Tetragonal TaW2Mo3 from first principles

TaW2Mo3 was modelled from TaNb2Mo3 (P4/mmm) by rearranging the Nb and Ta atoms into a pattern of space group I4/mmm, then replacing Nb by W.

We optimised the atoms and lattice with plane-wave r2SCAN in our DFT code, keeping the symmetry. For comparison we relaxed it with the hybrid HSE06 (our DFT code) and PBEsol (our DFT code).

Computing times, on virtual CPUs of a shared Intel Xeon server
Method | k-points | One run
r2SCAN (our DFT code) | 8×8×8 | 3.2 min on 1 CPU
r2SCAN (VASP) | 8×8×8 | not given
PBEsol (our DFT code) | 8×8×8 | 2.1 min on 1 CPU
MVS (VASP) | 8×8×8 | not given
r2SCAN+SOC (our DFT code) | 8×8×8 | 4.6 min on 4 CPUs
HSE06 (our DFT code) | 8×8×8 | 90 s on 16 CPUs
One run is the wall time to compute the 12-atom cell from scratch, at fixed geometry with those k-points, plus any analysis of its bands, orbitals and charges, which differs between methods.

HSE06 tends to make a metal's bands too wide and its moments too large, so a GGA is often nearer to measurement. The density of states is a broadened average over interpolated bands, and can be 20% or more from the value at the Fermi level itself.

data_TaW2Mo3
_symmetry_space_group_name_H-M 'I4/mmm'
_symmetry_Int_Tables_number 139
_cell_length_a 4.489
_cell_length_b 4.489
_cell_length_c 19.1
_cell_angle_alpha 90
_cell_angle_beta 90
_cell_angle_gamma 90
loop_
_atom_site_label
_atom_site_fract_x
_atom_site_fract_y
_atom_site_fract_z
W1 0 0 0
W2 0 0 0.5
W3 0 0 0.1669
Ta1 0 0 0.3339
Mo1 0 0.5 0.0822
Mo2 0 0.5 0.25

Formation energy (eV/atom): r2SCAN gives −0.106, HSE06 gives −0.117, PBEsol gives −0.104
Volume per atom (Å³): r2SCAN gives 16.03, HSE06 gives 15.88, PBEsol gives 15.76
Bulk modulus (GPa): PBEsol gives 283
Density of states within 0.4 eV of E_F (states/eV per atom): r2SCAN gives 0.43, HSE06 gives 0.36, PBEsol gives 0.47
Shear modulus (GPa): PBEsol gives 131
Debye temperature from elasticity (K): PBEsol gives 397

It has no band gap in r2SCAN. It has none in HSE06 either. The machine-learned potential PET-MAD-S 1.6 disagrees on the shear modulus, giving 97 GPa.

At 0 K, PBEsol finds no imaginary vibration at the zone centre.